Hexagonal BiBr2I from first principles

This crystal was built from TlBr2I (P63/mmc) by replacing Tl by Ga, then replacing Ga by Bi.

How was it computed?
Structure relaxed by r2SCAN in the program VASP. Relaxed separately: PBEsol (VASP).

Computing times, on virtual CPUs of a shared Intel Xeon server
Method | k-points | One run
r2SCAN (VASP) | 9×9×2 | not given
r2SCAN (GPAW) | 9×9×2 | 2 min on 6 CPUs
PBEsol (VASP) | 9×9×2 | not given
r2SCAN+rVV10 (VASP) | 9×9×2 | not given
TASK (VASP) | 9×9×2 | not given
One run is the wall time to compute the 8-atom cell from scratch, at fixed geometry with those k-points, plus any analysis of its bands, orbitals and charges, which differs between methods.

The cell's proportions changed by 51% as it relaxed. A machine-learned potential finds that this structure, once disturbed, distorts and gains at least 297 meV per atom. The formation energy's elemental references include the Br2 molecule and the I2 molecule. The density of states is a broadened average over interpolated bands, and can be 20% or more from the value at the Fermi level itself.

Where are the atoms?
Hexagonal, P63/mmc (No. 194), with a = 3.800 Å, c = 22.177 Å
Br 4f (1/3, 2/3, 0.0966)
I 2c (1/3, 2/3, 1/4)
Bi 2a (0, 0, 0)

What does the calculation predict?
Property | r2SCAN | PBEsol
Formation energy (eV/atom) | −0.279 | −0.344
Volume per atom (Å³) | 34.66 | 32.22
Density of states at E_F (states/eV per atom) | 0.84 | 0.62

It has no band gap in r2SCAN, and the states at the Fermi level are mainly I p and Br p. With 12×12×3 k-points in place of 9×9×2, r2SCAN gives a density of states at E_F of 0.77 states/eV per atom. M11-L in the program VASP has no result, as it failed a test of convergence. The hybrid HSE06 in the program VASP has no result, as it failed a test of convergence.